Crystal record: Be2Zn3S2Te3 (R3m)

This crystal was derived from Mg2Zn3S2Te3 (R3m; itself made from ZnTe by substitution) by replacing Mg by Be.

We optimised the atoms and lattice with plane-wave r2SCAN, keeping the symmetry. For comparison we relaxed it with the hybrid HSE06 and PBEsol.

Computing times, on virtual CPUs of a shared AMD EPYC server
Method | k-points | One run
r2SCAN | 7×7×7 | 2.2 min on 1 CPU
PBEsol | 7×7×7 | 81 s on 1 CPU
HSE06 | 4×4×4 | 94 s on 2 CPUs
PBE0+SOC | 4×4×4 | 5.7 min on 16 CPUs
One run is the wall time to compute the 10-atom cell from scratch, at fixed geometry with those k-points, plus any analysis of its bands, orbitals and charges, which differs between methods. Semilocal runs correct the energies, forces and stresses of HSE06 and PBE0+SOC for a coarse k-mesh, and a single run's time leaves them out.

A machine-learned potential finds that this structure, once disturbed, distorts and gains at least 29 meV per atom. Spin-orbit coupling is left out of the properties listed below, though the crystal holds Te. The formation energy's elemental references include the S8 molecule. The HSE06 k-mesh is coarse, which can put its gap about 0.1 eV off.

Property | r2SCAN | HSE06 | PBEsol
Band gap (eV) | 1.16 | 1.59 | 0.68
Formation energy (eV/atom) | −0.606 | −0.615 | −0.468
Volume per atom (Å³) | 22.70 | 22.80 | 22.15
Bulk modulus (GPa) | n/a | n/a | 62
Harmonic-mean electron mass (m_e) | 0.240 | 0.236 | 0.201
Harmonic-mean hole mass (m_e) | 0.32 | 0.33 | 0.28

In r2SCAN the gap is direct; the valence edge is mainly Te p.

At 0 K, r2SCAN finds no imaginary vibration at the zone centre, though the machine-learned potential PET-OMat-S finds it unstable, with imaginary vibration in a supercell of 40 atoms (down to 74i cm⁻¹).

The crystal is trigonal (R3m). Its primitive cell in fractional coordinates:
a, b, c = 4, 4, 16.543 Å; α, β, γ = 90°, 96.94°, 120°
Be 0.8005 0.9002 0.7007
Be 0.3944 0.6972 0.0916
S 0.2982 0.1491 0.4473
S 0.7052 0.3526 0.0578
Zn 0.6108 0.3054 0.9162
Zn 0.9933 0.4966 0.4899
Zn 0.2041 0.1021 0.3062
Te 0.8995 0.9498 0.8493
Te 0.1008 0.5504 0.6513
Te 0.4932 0.7466 0.2397